Relaxed structures: HfTi2NbSi8

One point defect at a time was put into HfTi2NbSi8: Si vacancy (site 1 of 8); Si vacancy (site 7 of 8); Ti vacancy (site 1 of 2). The perfect cell has 24 atoms. Its lattice was held, and the atoms relaxed.

HfTi2NbSi8 (Pm), relaxed in PBEsol (VASP):
{"group": "Pm", "cell": {"a": 7.095, "b": 3.587, "c": 7.107, "beta": 104.55}, "sites": [["Hf", "1a", 0.2075, 0, 0.0515], ["Nb", "1a", 0.2157, 0, 0.5545], ["Si", "1a", 0.5092, 0, 0.3782], ["Si", "1a", 0.5116, 0, 0.8771], ["Si", "1a", 0.8696, 0, 0.7156], ["Si", "1a", 0.8717, 0, 0.22], ["Si", "1b", 0.1037, 0.5, 0.769], ["Si", "1b", 0.1052, 0.5, 0.2829], ["Si", "1b", 0.5077, 0.5, 0.6272], ["Si", "1b", 0.5094, 0.5, 0.127], ["Ti", "1b", 0.7928, 0.5, 0.4482], ["Ti", "1b", 0.796, 0.5, 0.9488]]}

A neutral Si vacancy (site 1 of 8) in HfTi2NbSi8 (Pm), 24-atom cell, relaxed in r2SCAN (VASP):
23
Lattice="0 -7.1833 0 7.1946 -3.5917 0.0357 -1.8023 3.5917 6.8916" pbc="T T T"
Ti 1.426 -1.796 0.336
Ti 1.384 -5.388 0.404
Si 3.336 -7.171 0.885
Si 3.336 -3.604 0.885
Si 6.147 -8.979 1.655
Si 0.082 -3.352 1.89
Si 0.082 -0.24 1.89
Si 2.931 -5.388 2.585
Si 2.883 -1.796 2.592
Nb 4.884 -7.231 3.134
Nb 4.884 -3.544 3.134
Ti 0.505 -5.388 3.777
Ti 0.532 -1.796 3.853
Si 2.435 -3.595 4.292
Si 2.435 0.003 4.292
Si 5.198 -5.388 4.922
Si 5.181 -1.796 5.017
Si -0.486 -3.59 5.38
Si -0.486 -0.001 5.38
Si 1.972 -5.388 6.028
Si 1.999 -1.796 6.072
Hf 4.008 -3.637 6.549
Hf 4.008 0.046 6.549

A neutral Si vacancy (site 1 of 8) in HfTi2NbSi8 (Pm), 24-atom cell, relaxed in PBEsol (VASP):
23
Lattice="0 -7.1739 0 7.0954 -3.5869 0.0137 -1.7984 3.5869 6.8752" pbc="T T T"
Ti 1.395 -1.793 0.326
Ti 1.344 -5.38 0.397
Si 3.281 -7.162 0.872
Si 3.281 -3.598 0.872
Si 6.016 -8.967 1.618
Si 0.122 -3.369 1.893
Si 0.122 -0.218 1.893
Si 2.878 -5.38 2.565
Si 2.833 -1.793 2.573
Nb 4.818 -7.21 3.107
Nb 4.818 -3.551 3.107
Ti 0.474 -5.38 3.758
Ti 0.499 -1.793 3.837
Si 2.385 -3.589 4.269
Si 2.385 0.002 4.269
Si 5.084 -5.38 4.896
Si 5.071 -1.793 4.972
Si -0.472 -3.585 5.372
Si -0.472 -0.002 5.372
Si 1.93 -5.38 6.003
Si 1.945 -1.793 6.044
Hf 3.942 -3.617 6.525
Hf 3.942 0.03 6.525

A neutral Si vacancy (site 7 of 8) in HfTi2NbSi8 (Pm), 24-atom cell, relaxed in r2SCAN (VASP):
23
Lattice="0 -7.1833 0 7.1946 -3.5917 0.0357 -1.8023 3.5917 6.8916" pbc="T T T"
Ti 1.373 -5.388 0.37
Ti 1.343 -1.796 0.416
Si 3.303 -7.248 0.823
Si 3.303 -3.527 0.823
Si 5.969 -8.979 1.567
Si 6.035 -5.388 1.634
Si 0.349 -3.609 1.943
Si 0.349 0.017 1.943
Si 2.88 -5.388 2.549
Si 2.861 -1.796 2.64
Nb 4.853 -7.182 3.115
Nb 4.853 -3.593 3.115
Ti 0.485 -5.388 3.753
Ti 0.489 -1.796 3.787
Si 2.405 -3.655 4.341
Si 2.405 0.063 4.341
Si 5.169 -5.388 5.014
Si 5.225 -1.796 4.978
Si -0.426 -3.603 5.404
Si -0.426 0.011 5.404
Si 1.958 -1.796 6.026
Hf 3.999 -3.546 6.553
Hf 3.999 -0.046 6.553

A neutral Si vacancy (site 7 of 8) in HfTi2NbSi8 (Pm), 24-atom cell, relaxed in PBEsol (VASP):
23
Lattice="0 -7.1739 0 7.0954 -3.5869 0.0137 -1.7984 3.5869 6.8752" pbc="T T T"
Ti 1.343 -5.38 0.358
Ti 1.305 -1.793 0.402
Si 3.257 -7.262 0.797
Si 3.257 -3.499 0.797
Si 5.866 -8.967 1.542
Si 5.926 -5.38 1.602
Si 0.371 -3.602 1.943
Si 0.371 0.015 1.943
Si 2.835 -5.38 2.516
Si 2.808 -1.793 2.636
Nb 4.787 -7.172 3.092
Nb 4.787 -3.589 3.092
Ti 0.447 -5.38 3.738
Ti 0.455 -1.793 3.774
Si 2.351 -3.674 4.333
Si 2.351 0.087 4.333
Si 5.109 -1.793 4.944
Si 5.06 -5.38 4.976
Si -0.411 -3.601 5.395
Si -0.411 0.014 5.395
Si 1.916 -1.793 6.002
Hf 3.937 -3.551 6.524
Hf 3.937 -0.036 6.524

A neutral Ti vacancy (site 1 of 2) in HfTi2NbSi8 (Pm), 24-atom cell, relaxed in r2SCAN (VASP):
23
Lattice="0 -7.1833 0 7.1946 -3.5917 0.0357 -1.8023 3.5917 6.8916" pbc="T T T"
Ti 1.385 -1.796 0.359
Si 3.228 -7.145 0.856
Si 3.228 -3.63 0.856
Si 6.081 -8.979 1.619
Si 6.109 -5.388 1.671
Si 0.474 -3.66 1.879
Si 0.474 0.068 1.879
Si 2.81 -5.388 2.556
Si 2.878 -1.796 2.58
Nb 4.809 -7.174 3.09
Nb 4.809 -3.601 3.09
Ti 0.47 -5.388 3.81
Ti 0.472 -1.796 3.803
Si 2.421 -3.592 4.306
Si 2.421 0 4.306
Si 5.188 -5.388 5.009
Si 5.227 -1.796 4.964
Si -0.488 -3.525 5.472
Si -0.488 -0.066 5.472
Si 1.964 -5.388 6.04
Si 1.9 -1.796 6.026
Hf 3.98 -3.555 6.563
Hf 3.98 -0.037 6.563

A neutral Ti vacancy (site 1 of 2) in HfTi2NbSi8 (Pm), 24-atom cell, relaxed in PBEsol (VASP):
23
Lattice="0 -7.1739 0 7.0954 -3.5869 0.0137 -1.7984 3.5869 6.8752" pbc="T T T"
Ti 1.356 -1.793 0.35
Si 3.18 -7.138 0.844
Si 3.18 -3.623 0.844
Si 5.964 -8.967 1.588
Si 6.008 -5.38 1.639
Si 0.494 -3.665 1.871
Si 0.494 0.078 1.871
Si 2.757 -5.38 2.54
Si 2.83 -1.793 2.562
Nb 4.746 -7.162 3.069
Nb 4.746 -3.598 3.069
Ti 0.435 -5.38 3.796
Ti 0.443 -1.793 3.781
Si 2.368 -3.587 4.282
Si 2.368 0 4.282
Si 5.118 -1.793 4.931
Si 5.072 -5.38 4.971
Si -0.471 -3.511 5.471
Si -0.471 -0.076 5.471
Si 1.917 -5.38 6.015
Si 1.851 -1.793 6
Hf 3.911 -3.551 6.533
Hf 3.911 -0.036 6.533
